Relaxed structures: InAlSb2

One point defect at a time was put into InAlSb2: In vacancy; Al-on-In antisite. The perfect cell has 32 atoms. Its lattice was held, and the atoms relaxed.

A neutral In vacancy in InAlSb2 (P-4m2), 32-atom cell, spin-polarized, relaxed in PBEsol (VASP):
{"group": "I-42m", "cell": {"a": 12.683, "c": 12.665}, "sites": [["Al", "16j", 0.0018, 0.2445, 0.248], ["In", "2a", 0, 0, 0], ["In", "4c", 0, 0.5, 0], ["In", "8i", 0.2339, 0.2339, 0.4982], ["Sb", "8i", 0.0991, 0.0991, 0.372], ["Sb", "8i", 0.1322, 0.1322, 0.8738], ["Sb", "16j", 0.1236, 0.3713, 0.6346]]}

A neutral Al-on-In antisite in InAlSb2 (P-4m2), 32-atom cell, relaxed in PBEsol (VASP):
{"group": "I-42m", "cell": {"a": 12.683, "c": 12.665}, "sites": [["Al", "2b", 0, 0, 0.5], ["Al", "16j", 0.0002, 0.2485, 0.7482], ["In", "2a", 0, 0, 0], ["In", "4c", 0, 0.5, 0], ["In", "8i", 0.2485, 0.2485, 0.4999], ["Sb", "8i", 0.1197, 0.1197, 0.3724], ["Sb", "8i", 0.1258, 0.1258, 0.8672], ["Sb", "16j", 0.1247, 0.374, 0.1338]]}
